Relaxed structures: CrAl

One point defect at a time was put into CrAl: Cr vacancy (next to 10 Al and 4 Cr); Al-on-Cr antisite (next to 10 Al and 4 Cr); Cr vacancy (next to 8 Al and 6 Cr). The perfect cell has 32 atoms. Its lattice was held, and the atoms relaxed.

CrAl (Pnma), spin-polarized, relaxed in PBEsol:
{"group": "Pnma", "cell": {"a": 8.48, "b": 4.117, "c": 5.79}, "sites": [["Al", "4c", 0.1169, 0.25, 0.7569], ["Al", "4c", 0.1331, 0.75, 0.4976], ["Cr", "4c", 0.1159, 0.25, 0.2277], ["Cr", "4c", 0.1328, 0.75, 0.0068]]}

A neutral Cr vacancy (next to 10 Al and 4 Cr) in CrAl (Pnma), 32-atom cell, spin-polarized, relaxed in PBEsol (doubtful):
31
Lattice="0 4.1169 5.7901 0 -4.1169 5.7901 8.4801 0 0" pbc="T T T"
Al 3.317 -1.05 1.491
Cr 5.272 1.029 1.522
Al 1.156 -0.894 2.794
Al 7.433 1.029 2.841
Cr 5.377 -1.049 2.88
Cr 3.169 1.029 2.983
Cr 3.244 -1.056 4.259
Al 5.295 1.029 4.264
Al 5.084 -3.088 4.388
Cr 7.517 -0.988 4.431
Al 1.012 1.029 4.44
Cr 7.517 3.046 4.431
Cr 7.298 -3.088 5.717
Cr 7.344 1.029 5.747
Cr 1.146 -1.012 5.824
Al 5.4 -1.004 5.782
Al 3.147 1.029 5.779
Cr 1.146 3.07 5.824
Al 5.4 3.063 5.782
Al 2.83 -3.088 5.958
Al 7.488 -0.992 7.19
Cr 1 1.029 7.168
Al 7.488 3.05 7.19
Al 3.317 -1.009 7.282
Cr 5.234 1.029 7.358
Al 1.156 -1.165 8.584
Cr 5.377 -1.01 8.67
Cr 3.088 1.029 8.718
Al 7.264 1.029 8.751
Cr 3.244 -1.002 10.049
Al 0.941 1.029 10.069

A neutral Al-on-Cr antisite (next to 10 Al and 4 Cr) in CrAl (Pnma), 32-atom cell, spin-polarized, relaxed in PBEsol (doubtful):
32
Lattice="0 4.1169 5.7901 0 -4.1169 5.7901 8.4801 0 0" pbc="T T T"
Cr 5.222 1.029 1.526
Al 1.153 -1.099 2.912
Cr 5.365 -1.028 2.865
Cr 3.126 1.029 2.925
Al 7.254 1.029 2.928
Cr 3.278 -1.031 4.221
Al 0.963 1.029 4.339
Al 5.191 1.029 4.324
Al 0.971 -3.088 4.44
Cr 7.503 -1 4.431
Cr 7.503 3.058 4.431
Cr 7.33 1.029 5.738
Al 3.143 -3.088 5.761
Cr 7.327 -3.088 5.774
Cr 1.133 -0.954 5.818
Al 5.395 -1.034 5.791
Al 3.077 1.029 5.764
Cr 1.133 3.012 5.818
Al 5.395 3.092 5.791
Cr 0.975 1.029 7.112
Al 0.967 -3.088 7.183
Al 7.494 -1.01 7.205
Al 7.494 3.069 7.205
Al 3.278 -1.009 7.264
Cr 5.237 1.029 7.342
Al 3.278 3.067 7.264
Al 1.153 -0.959 8.702
Cr 5.365 -1.031 8.655
Cr 3.11 1.029 8.737
Al 7.352 1.029 8.716
Cr 3.278 -1.027 10.011
Al 5.24 1.029 10.081

A neutral Cr vacancy (next to 8 Al and 6 Cr) in CrAl (Pnma), 32-atom cell, spin-polarized, relaxed in PBEsol (doubtful):
31
Lattice="0 4.1169 5.7901 0 -4.1169 5.7901 8.4801 0 0" pbc="T T T"
Al 3.381 -1.037 1.501
Al 7.453 -0.92 1.479
Al 1.183 -1.087 2.862
Cr 5.392 -1.044 2.94
Al 3.759 1.029 3.184
Al 6.927 1.029 3.34
Cr 3.254 -1.157 4.324
Al 1.047 1.029 4.304
Al 1.084 -3.088 4.427
Al 5.286 -3.088 4.457
Cr 7.637 -1.068 4.524
Cr 7.637 3.127 4.524
Al 5.438 -0.646 5.59
Al 5.438 2.704 5.59
Cr 7.454 -3.088 5.737
Al 3.226 1.029 5.777
Al 3.127 -3.088 5.891
Cr 1.196 -1.015 5.881
Cr 7.496 1.029 5.873
Cr 1.196 3.073 5.881
Cr 1.032 1.029 7.088
Cr 0.952 -3.088 7.191
Cr 5.462 -3.088 7.152
Al 7.453 -1.138 7.269
Al 3.381 -1.021 7.291
Cr 5.253 1.029 7.514
Al 1.183 -0.971 8.652
Cr 5.392 -1.015 8.73
Al 7.427 1.029 8.716
Cr 3.17 1.029 8.76
Cr 3.254 -0.901 10.114
